Relaxed structures: RbUO3

In RbUO3, one Rb atom in 8 was replaced by Na, K or Cs. All runs used one cell of 40 atoms, in which the atoms and the lattice relaxed.

Na substituting for Rb in RbUO3 (Pm-3m), 1 in 8, spin-polarized, relaxed in PBEsol (our DFT code):
{"group": "Pm-3m", "cell": {"a": 8.607}, "sites": [["Na", "1a", 0, 0, 0], ["O", "12i", 0, 0.2475, 0.2475], ["O", "12j", 0.2489, 0.2489, 0.5], ["Rb", "1b", 0.5, 0.5, 0.5], ["Rb", "3c", 0, 0.5, 0.5], ["Rb", "3d", 0, 0, 0.5], ["U", "8g", 0.2493, 0.2493, 0.2493]]}

Na substituting for Rb in RbUO3 (Pm-3m), 1 in 8, spin-polarized, relaxed in LDA+U (our DFT code):
{"group": "Pm-3m", "cell": {"a": 8.58}, "sites": [["Na", "1a", 0, 0, 0], ["O", "12i", 0, 0.248, 0.248], ["O", "12j", 0.2491, 0.2491, 0.5], ["Rb", "1b", 0.5, 0.5, 0.5], ["Rb", "3c", 0, 0.5, 0.5], ["Rb", "3d", 0, 0, 0.5], ["U", "8g", 0.2494, 0.2494, 0.2494]]}

Na substituting for Rb in RbUO3 (Pm-3m), 1 in 8, spin-polarized, relaxed in r2SCAN (VASP):
{"group": "Pm-3m", "cell": {"a": 8.644}, "sites": [["Na", "1a", 0, 0, 0], ["O", "12i", 0, 0.2472, 0.2472], ["O", "12j", 0.2488, 0.2488, 0.5], ["Rb", "1b", 0.5, 0.5, 0.5], ["Rb", "3c", 0, 0.5, 0.5], ["Rb", "3d", 0, 0, 0.5], ["U", "8g", 0.2492, 0.2492, 0.2492]]}

Na substituting for Rb in RbUO3 (Pm-3m), 1 in 8, spin-polarized, relaxed in HSE06 (our DFT code):
{"group": "Pm-3m", "cell": {"a": 8.617}, "sites": [["Na", "1a", 0, 0, 0], ["O", "12i", 0, 0.2473, 0.2473], ["O", "12j", 0.2488, 0.2488, 0.5], ["Rb", "1b", 0.5, 0.5, 0.5], ["Rb", "3c", 0, 0.5, 0.5], ["Rb", "3d", 0, 0, 0.5], ["U", "8g", 0.2492, 0.2492, 0.2492]]}

K substituting for Rb in RbUO3 (Pm-3m), 1 in 8, spin-polarized, relaxed in PBEsol (our DFT code):
{"group": "Pm-3m", "cell": {"a": 8.615}, "sites": [["K", "1a", 0, 0, 0], ["O", "12i", 0, 0.2487, 0.2487], ["O", "12j", 0.2495, 0.2495, 0.5], ["Rb", "1b", 0.5, 0.5, 0.5], ["Rb", "3c", 0, 0.5, 0.5], ["Rb", "3d", 0, 0, 0.5], ["U", "8g", 0.2497, 0.2497, 0.2497]]}

K substituting for Rb in RbUO3 (Pm-3m), 1 in 8, spin-polarized, relaxed in LDA+U (our DFT code):
{"group": "Pm-3m", "cell": {"a": 8.586}, "sites": [["K", "1a", 0, 0, 0], ["O", "12i", 0, 0.2487, 0.2487], ["O", "12j", 0.2495, 0.2495, 0.5], ["Rb", "1b", 0.5, 0.5, 0.5], ["Rb", "3c", 0, 0.5, 0.5], ["Rb", "3d", 0, 0, 0.5], ["U", "8g", 0.2497, 0.2497, 0.2497]]}

K substituting for Rb in RbUO3 (Pm-3m), 1 in 8, spin-polarized, relaxed in r2SCAN (VASP):
{"group": "Pm-3m", "cell": {"a": 8.652}, "sites": [["K", "1a", 0, 0, 0], ["O", "12i", 0, 0.2485, 0.2485], ["O", "12j", 0.2494, 0.2494, 0.5], ["Rb", "1b", 0.5, 0.5, 0.5], ["Rb", "3c", 0, 0.5, 0.5], ["Rb", "3d", 0, 0, 0.5], ["U", "8g", 0.2496, 0.2496, 0.2496]]}

K substituting for Rb in RbUO3 (Pm-3m), 1 in 8, spin-polarized, relaxed in HSE06 (our DFT code):
{"group": "Pm-3m", "cell": {"a": 8.626}, "sites": [["K", "1a", 0, 0, 0], ["O", "12i", 0, 0.2486, 0.2486], ["O", "12j", 0.2495, 0.2495, 0.5], ["Rb", "1b", 0.5, 0.5, 0.5], ["Rb", "3c", 0, 0.5, 0.5], ["Rb", "3d", 0, 0, 0.5], ["U", "8g", 0.2496, 0.2496, 0.2496]]}

Cs substituting for Rb in RbUO3 (Pm-3m), 1 in 8, spin-polarized, relaxed in PBEsol (our DFT code):
{"group": "Pm-3m", "cell": {"a": 8.633}, "sites": [["Cs", "1a", 0, 0, 0], ["O", "12i", 0, 0.2527, 0.2527], ["O", "12j", 0.251, 0.251, 0.5], ["Rb", "1b", 0.5, 0.5, 0.5], ["Rb", "3c", 0, 0.5, 0.5], ["Rb", "3d", 0, 0, 0.5], ["U", "8g", 0.2506, 0.2506, 0.2506]]}

Cs substituting for Rb in RbUO3 (Pm-3m), 1 in 8, spin-polarized, relaxed in LDA+U (our DFT code):
{"group": "Pm-3m", "cell": {"a": 8.603}, "sites": [["Cs", "1a", 0, 0, 0], ["O", "12i", 0, 0.2526, 0.2526], ["O", "12j", 0.251, 0.251, 0.5], ["Rb", "1b", 0.5, 0.5, 0.5], ["Rb", "3c", 0, 0.5, 0.5], ["Rb", "3d", 0, 0, 0.5], ["U", "8g", 0.2506, 0.2506, 0.2506]]}

Cs substituting for Rb in RbUO3 (Pm-3m), 1 in 8, spin-polarized, relaxed in r2SCAN (VASP):
{"group": "Pm-3m", "cell": {"a": 8.673}, "sites": [["Cs", "1a", 0, 0, 0], ["O", "12i", 0, 0.2529, 0.2529], ["O", "12j", 0.2511, 0.2511, 0.5], ["Rb", "1b", 0.5, 0.5, 0.5], ["Rb", "3c", 0, 0.5, 0.5], ["Rb", "3d", 0, 0, 0.5], ["U", "8g", 0.2507, 0.2507, 0.2507]]}

Cs substituting for Rb in RbUO3 (Pm-3m), 1 in 8, spin-polarized, relaxed in HSE06 (our DFT code):
{"group": "Pm-3m", "cell": {"a": 8.645}, "sites": [["Cs", "1a", 0, 0, 0], ["O", "12i", 0, 0.2526, 0.2526], ["O", "12j", 0.251, 0.251, 0.5], ["Rb", "1b", 0.5, 0.5, 0.5], ["Rb", "3c", 0, 0.5, 0.5], ["Rb", "3d", 0, 0, 0.5], ["U", "8g", 0.2506, 0.2506, 0.2506]]}
